Relaxed structures: ScPtNiSn

In ScPtNiSn, one Sc atom in 8 was replaced by Mn, Zr or Er. All runs used one cell of 32 atoms, in which the atoms and the lattice relaxed.

ScPtNiSn (F-43m), relaxed in PBEsol:
{"group": "F-43m", "cell": {"a": 6.373}, "sites": [["Ni", "4d", 0.25, 0.25, 0.75], ["Pt", "4c", 0.25, 0.25, 0.25], ["Sc", "4a", 0, 0, 0], ["Sn", "4b", 0, 0, 0.5]]}

Mn substituting for Sc in ScPtNiSn (F-43m), 1 in 8, spin-polarized, relaxed in PBEsol:
{"group": "F-43m", "cell": {"a": 12.718}, "sites": [["Mn", "4a", 0, 0, 0], ["Ni", "16e", 0.1094, 0.1094, 0.1094], ["Ni", "16e", 0.1234, 0.1234, 0.6234], ["Pt", "16e", 0.1228, 0.1228, 0.8772], ["Pt", "16e", 0.1261, 0.1261, 0.3739], ["Sc", "4b", 0, 0, 0.5], ["Sc", "24g", 0.001, 0.25, 0.25], ["Sn", "4c", 0.25, 0.25, 0.25], ["Sn", "4d", 0.25, 0.25, 0.75], ["Sn", "24f", 0, 0, 0.2518]]}

Zr substituting for Sc in ScPtNiSn (F-43m), 1 in 8, relaxed in PBEsol:
{"group": "F-43m", "cell": {"a": 12.768}, "sites": [["Ni", "16e", 0.1213, 0.1213, 0.1213], ["Ni", "16e", 0.1239, 0.1239, 0.6239], ["Pt", "16e", 0.1253, 0.1253, 0.8747], ["Pt", "16e", 0.1255, 0.1255, 0.3745], ["Sc", "4b", 0, 0, 0.5], ["Sc", "24g", 0.0001, 0.25, 0.25], ["Sn", "4c", 0.25, 0.25, 0.25], ["Sn", "4d", 0.25, 0.25, 0.75], ["Sn", "24f", 0, 0, 0.2514], ["Zr", "4a", 0, 0, 0]]}
